Orthorhombic Zr2Zn3Ge from first principles

Zr2Zn3Ge was derived from Zr2Zn3Ga (Pmm2) by replacing Ga by Ge.

The geometry is from r2SCAN (our DFT code, 500 eV cutoff) under symmetry constraints. Values from PBEsol (our DFT code), the machine-learned potential SevenNet-0 and SG4 (VASP) follow a separate relaxation.

Computing times, on virtual CPUs of a shared Intel Xeon server
Method | k-points | One run
r2SCAN (our DFT code) | 11×8×5 | 3.7 min on 1 CPU
PBEsol (our DFT code) | 11×8×5 | 2.1 min on 1 CPU
SG4 (VASP) | 11×8×5 | not given
HSE12s (our DFT code) | 9×7×4 | 2.4 min on 4 CPUs
SevenNet-0 | n/a | under 1 s on 1 CPU
One run is the wall time to compute the 6-atom cell from scratch, at fixed geometry with those k-points, plus any analysis of its bands, orbitals and charges, which differs between methods.

SG4 is a GGA for solids, built on the semiclassical atom's expansion to fourth order. The density of states is a broadened average over interpolated bands, and can be 20% or more from the value at the Fermi level itself.

The crystal is orthorhombic (Pmm2). Its primitive cell in POSCAR format:
Zr2Zn3Ge
1.0
3.2796 0 0
0 4.2404 0
0 0 7.3248
Zn Ge Zr
3 1 2
Direct
0.5 0 0.3393
0.5 0 0.6689
0.5 0.5 0.8248
0.5 0.5 0.161
0 0 0.0019
0 0.5 0.4956

Property | r2SCAN | PBEsol | SevenNet-0 | SG4
Formation energy (eV/atom) | −0.449 | −0.443 | −0.391 | −0.455
Volume per atom (Å³) | 16.98 | 16.58 | 17.53 | 16.64
Bulk modulus (GPa) | n/a | n/a | 108 | n/a
Density of states at E_F (states/eV per atom) | 0.40 | 0.42 | n/a | 0.41
Highest phonon at Γ (cm⁻¹) | 274 | 275 | 240 | n/a

It has no band gap in r2SCAN, and the states at the Fermi level are mainly Zr d. It has none in HSE12s either.

At 0 K, r2SCAN finds no imaginary vibration at the zone centre, though SevenNet-0 finds it unstable, with imaginary vibration in a supercell of 48 atoms (down to 50i cm⁻¹).